Relaxed structures: GaVCGe

Hydrostatic pressure was applied to GaVCGe. The atoms and the lattice relaxed at each pressure.

GaVCGe (P3m1), spin-polarized, unstable to distortion according to a learned potential, relaxed in PBEsol (GPAW) (doubtful):
{"group": "P3m1", "cell": {"a": 3.217, "c": 13.867}, "sites": [["C", "1a", 0, 0, 0.7803], ["C", "1b", "1/3", "2/3", 0.9828], ["Ga", "1a", 0, 0, 0.925], ["Ga", "1b", "1/3", "2/3", 0.7335], ["Ge", "1b", "1/3", "2/3", 0.5498], ["Ge", "1c", "2/3", "1/3", 0.2479], ["V", "1b", "1/3", "2/3", 0.1094], ["V", "1c", "2/3", "1/3", 0.4233]]}

GaVCGe (P3m1), at 1.5 GPa, spin-polarized, relaxed in PBEsol (GPAW):
{"group": "P3m1", "cell": {"a": 3.191, "c": 13.856}, "sites": [["C", "1a", 0, 0, 0.7806], ["C", "1b", "1/3", "2/3", 0.9835], ["Ga", "1a", 0, 0, 0.9246], ["Ga", "1b", "1/3", "2/3", 0.732], ["Ge", "1b", "1/3", "2/3", 0.5499], ["Ge", "1c", "2/3", "1/3", 0.2486], ["V", "1b", "1/3", "2/3", 0.1099], ["V", "1c", "2/3", "1/3", 0.4229]]}

GaVCGe (P3m1), at 3 GPa, spin-polarized, relaxed in PBEsol (GPAW):
{"group": "P3m1", "cell": {"a": 3.122, "c": 14.042}, "sites": [["C", "1a", 0, 0, 0.7832], ["C", "1b", "1/3", "2/3", 0.9865], ["Ga", "1a", 0, 0, 0.9241], ["Ga", "1b", "1/3", "2/3", 0.7271], ["Ge", "1b", "1/3", "2/3", 0.5502], ["Ge", "1c", "2/3", "1/3", 0.2498], ["V", "1b", "1/3", "2/3", 0.1109], ["V", "1c", "2/3", "1/3", 0.4202]]}

GaVCGe (P3m1), at 4.5 GPa, spin-polarized, relaxed in PBEsol (GPAW) (doubtful):
{"group": "P3m1", "cell": {"a": 3.07, "c": 14.193}, "sites": [["C", "1a", 0, 0, 0.7845], ["C", "1b", "1/3", "2/3", 0.9884], ["Ga", "1a", 0, 0, 0.9231], ["Ga", "1b", "1/3", "2/3", 0.7245], ["Ge", "1b", "1/3", "2/3", 0.5506], ["Ge", "1c", "2/3", "1/3", 0.2505], ["V", "1b", "1/3", "2/3", 0.1113], ["V", "1c", "2/3", "1/3", 0.419]]}
